In3As2Sb (P31m)

In3As2Sb was modelled from Ga3As2Sb (P31m; itself made from GaAs by substitution) by replacing Ga by In.

We optimised the atoms and lattice with plane-wave r2SCAN in our DFT code, keeping the symmetry. For comparison we relaxed it with PBEsol (VASP).

Computing times, on virtual CPUs of a shared AMD EPYC server
Method | k-points | One run
r2SCAN (our DFT code) | 4×4×4 | 58 s on 1 CPU
PBEsol (VASP) | 4×4×4 | not given
SCAN (GPAW) | 4×4×4 | not given
TASK (VASP) | 4×4×4 | not given
r2SCAN0 (VASP) | 2×2×2 | not given
HSE06 (VASP) | 2×2×2 | not given
One run is the wall time to compute the 12-atom cell from scratch, at fixed geometry with those k-points, plus any analysis of its bands, orbitals and charges, which differs between methods.

For the thermal conductivity, force constants were fitted to randomly displaced supercells, with k-meshes of their own, for the phonons' Boltzmann equation with three-phonon, four-phonon and isotope scattering. The crystal is perfect, ordered and at its 0 K volume, and conduction and scattering by electrons are left out. With r2SCAN or PBEsol, half of about 90 measured crystals came within a fifth and nine in ten within a factor of 2, not counting the softest and most anharmonic, for which no value is given. Where a gap was too narrow for Born charges, long-range dipole forces are left out, which in tests changed a value by up to about 10%. A random alloy can conduct several times less than an ordered one, and tens of times less if its masses differ widely. A learned potential lacks long-range dipole forces, and is typically 10 to 25% from DFT.

The crystal is trigonal (P31m). Its primitive cell in extended XYZ format, in Å:
12
Lattice="7.6466 0 0 -3.8233 6.6222 0 0 0 7.2666" pbc="T T T"
In 0 0 0.036
In -2.61 4.521 3.705
In 0 4.415 7.143
In 1.213 2.101 3.705
In 3.823 2.207 7.143
In 5.221 0 3.705
As 0 0 2.711
As -2.568 4.447 6.359
As 1.256 2.175 6.359
As 5.135 0 6.359
Sb 0 4.415 2.708
Sb 3.823 2.207 2.708

Property | Method and value
Formation energy (eV/atom) | r2SCAN gives −0.317, PBEsol gives −0.132
Volume per atom (Å³) | r2SCAN gives 30.66, PBEsol gives 30.28
Mean lattice thermal conductivity at 300 K (W/(m K)) | r2SCAN gives 11.7, PBEsol gives 9.2
Bulk modulus (GPa) | PBEsol gives 50

It has no band gap in r2SCAN. r2SCAN0 typically makes a semiconductor's gap 0.7 eV too wide. The hybrid r2SCAN0 in the program VASP disagrees on the band gap, giving 0.88 eV.

At 0 K, r2SCAN finds no imaginary vibration at the zone centre.